Computed properties of NaMo2O4 (Fd-3m)

NaMo2O4 was modelled from LiMo2O4 (C2/c) by replacing Li by Na.

How was it computed?
The geometry is from PBEsol (VASP, 520 eV cutoff) under symmetry constraints. Single-point runs followed with SCAN (VASP) and LDA (Quantum ESPRESSO). Values from the machine-learned potential MACE-MPA-0 follow a separate relaxation.

Computing times, on virtual CPUs of a shared server
Method | k-points | One run
PBEsol (VASP) | 7×7×7 | not given
LDA (Quantum ESPRESSO) | 7×7×7 | 3.3 min on 4 CPUs
SCAN (VASP) | 7×7×7 | not given
MACE-MPA-0 | n/a | under 1 s on 1 CPU
One run is the wall time to compute the 14-atom cell from scratch, at fixed geometry with those k-points, plus any analysis of its bands, orbitals and charges, which differs between methods.

A machine-learned potential finds that this structure, once disturbed, distorts and gains at least 14 meV per atom. The density of states is a broadened average over interpolated bands, and can be 20% or more from the value at the Fermi level itself. PBEsol often misses the gap of magnetic compounds like this one. Bulk NaMo2O4 was computed with parallel spins. At its relaxed geometry under PBEsol, one antiparallel start ends about 45 meV per magnetic atom lower, so the moment, gap and stability given are not the ground state's.

Where are the atoms?
Cubic, Fd-3m (No. 227, origin choice 1), with a = 8.797 Å
Na 8b (0, 0, 1/2)
O 32e (0.141, 0.141, 0.359)
Mo 16c (0.125, 0.125, 0.125)

What does the calculation predict?
Property | Method and value
Formation energy (eV/atom) | PBEsol gives −1.641
Spin moment per atom (μB) | PBEsol gives 0.39, SCAN gives 0.71, LDA gives 0.36
Volume per atom (Å³) | PBEsol gives 12.15, MACE-MPA-0 gives 14.25
Density of states within 0.4 eV of E_F (states/eV per atom) | PBEsol gives 0.63, SCAN gives 0.54, LDA gives 0.74

It has no band gap in PBEsol, and the states at the Fermi level are mainly Mo d.

What is known of its stability?
At 0 K, MACE-MPA-0 finds it unstable, with imaginary vibration at the zone centre (down to 349i cm⁻¹).